MgCd2Ga (Cmcm)

This crystal was modelled from Mg3Ga (Cmcm) by replacing 66.7% of the Mg by Cd in an ordered pattern.

How was it computed?
Structure relaxed by PBEsol in the program VASP. Also run on that structure: the hybrid HSE06 (VASP). Relaxed separately: the machine-learned potential PET-OMat-S and r2SCAN (VASP).

Computing times, on virtual CPUs of a shared AMD EPYC server
Method | k-points | One run
PBEsol (VASP) | 12×12×4 | 2.8 min on 2 CPUs
r2SCAN (VASP) | 12×12×4 | 2.3 min on 8 CPUs
HSE06 (VASP) | 10×10×4 | 98 min on 16 CPUs
M06-SX (VASP) | 10×10×4 | 2.3 h on 16 CPUs
PET-OMat-S | n/a | under 1 s on 1 CPU
One run is the wall time to compute the 8-atom cell from scratch, at fixed geometry with those k-points, plus any analysis of its bands, orbitals and charges, which differs between methods. HSE06 (VASP) takes its exact exchange from every second k-point along each axis. M06-SX (VASP) takes its exact exchange from every second k-point along each axis.

HSE06 tends to make a metal's bands too wide and its moments too large, so a GGA is often nearer to measurement. The density of states is a broadened average over interpolated bands, and can be 20% or more from the value at the Fermi level itself.

Where are the atoms?
Orthorhombic, Cmcm (No. 63), with a = 3.136 Å, b = 11.108 Å, c = 9.205 Å
Mg 4c (0, 0.0310, 3/4)
Cd 8f (0, 0.6277, 0.026)
Ga 4c (0, 0.2442, 1/4)

What does the calculation predict?
Formation energy (eV/atom): PBEsol gives −0.044, PET-OMat-S gives −0.047, r2SCAN gives −0.019
Volume per atom (Å³): PBEsol gives 20.04, PET-OMat-S gives 21.35, r2SCAN gives 20.53
Density of states within 0.4 eV of E_F (states/eV per atom): PBEsol gives 0.33, HSE06 gives 0.26, r2SCAN gives 0.25

It has no band gap in PBEsol. It has none in HSE06 or M06-SX either.

What is known of its stability?
At 0 K, PET-OMat-S finds almost no stiffness against one strain.